Hexagonal La2CoNi from first principles

This crystal was derived from LaCo (P63/mmc) by making a 2 + 2 superlattice of Co and Ni (0001) planes.

The geometry is from PBEsol (VASP, 450 eV cutoff) under symmetry constraints. Values from the machine-learned potential MACE-MPA-0 follow a separate relaxation.

Computing times, on virtual CPUs of a shared Intel Xeon server
Method | k-points | One run
PBEsol (VASP) | 9×9×4 | 3.8 min on 2 CPUs
MVS (VASP) | 9×9×4 | 8.4 min on 2 CPUs
MACE-MPA-0 | n/a | under 1 s on 1 CPU
One run is the wall time to compute the 8-atom cell from scratch, at fixed geometry with those k-points, plus any analysis of its bands, orbitals and charges, which differs between methods.

The properties listed below are for a state with no moment on Co or Ni. The density of states is a broadened average over interpolated bands, and can be 20% or more from the value at the Fermi level itself.

The crystal is hexagonal (P-6m2). Its primitive cell in JSON:
{"lattice_angstrom": [[4.5225, 0.0, 0.0], [-2.2612, 3.9166, 0.0], [0.0, 0.0, 9.7454]], "species": ["Ni", "Ni", "Co", "Co", "La", "La", "La", "La"], "fractional": [[0.0, 0.0, 0.9975], [0.0, 0.0, 0.2525], [0.0, 0.0, 0.5019], [0.0, 0.0, 0.7481], [0.3333, 0.6667, 0.125], [0.3333, 0.6667, 0.625], [0.6667, 0.3333, 0.3854], [0.6667, 0.3333, 0.8646]]}

At 0 K, MACE-MPA-0 finds almost no stiffness against one strain.

Property | Method and value
Formation energy (eV/atom) | PBEsol gives −0.175, MACE-MPA-0 gives −0.194
Volume per atom (Å³) | PBEsol gives 21.58, MACE-MPA-0 gives 22.83
Density of states within 0.4 eV of E_F (states/eV per atom) | PBEsol gives 0.88

It has no band gap in PBEsol, and the states at the Fermi level are mainly Co d and La d.